Relaxed structures: ZrTaC2

In ZrTaC2, every Zr atom was replaced by Ti or Nb. Each began in the structure of ZrTaC2, and the atoms and the lattice relaxed within its symmetry.

ZrTaC2 (R-3m), relaxed in LDA (ABINIT):
{"group": "R-3m", "cell": {"a": 3.187, "c": 15.712}, "sites": [["C", "6c", 0, 0, 0.2548], ["Ta", "3a", 0, 0, 0], ["Zr", "3b", 0, 0, 0.5]]}

NbTaC2 (R-3m), held on the lattice of ZrTaC2, relaxed in PBEsol (VASP):
{"group": "R-3m", "cell": {"a": 3.21, "c": 15.816}, "sites": [["C", "6c", 0, 0, 0.2514], ["Nb", "3b", 0, 0, 0.5], ["Ta", "3a", 0, 0, 0]]}

NbTaC2 (R-3m), held on the lattice of ZrTaC2, relaxed in LDA (ABINIT):
{"group": "R-3m", "cell": {"a": 3.187, "c": 15.712}, "sites": [["C", "6c", 0, 0, 0.2518], ["Nb", "3b", 0, 0, 0.5], ["Ta", "3a", 0, 0, 0]]}
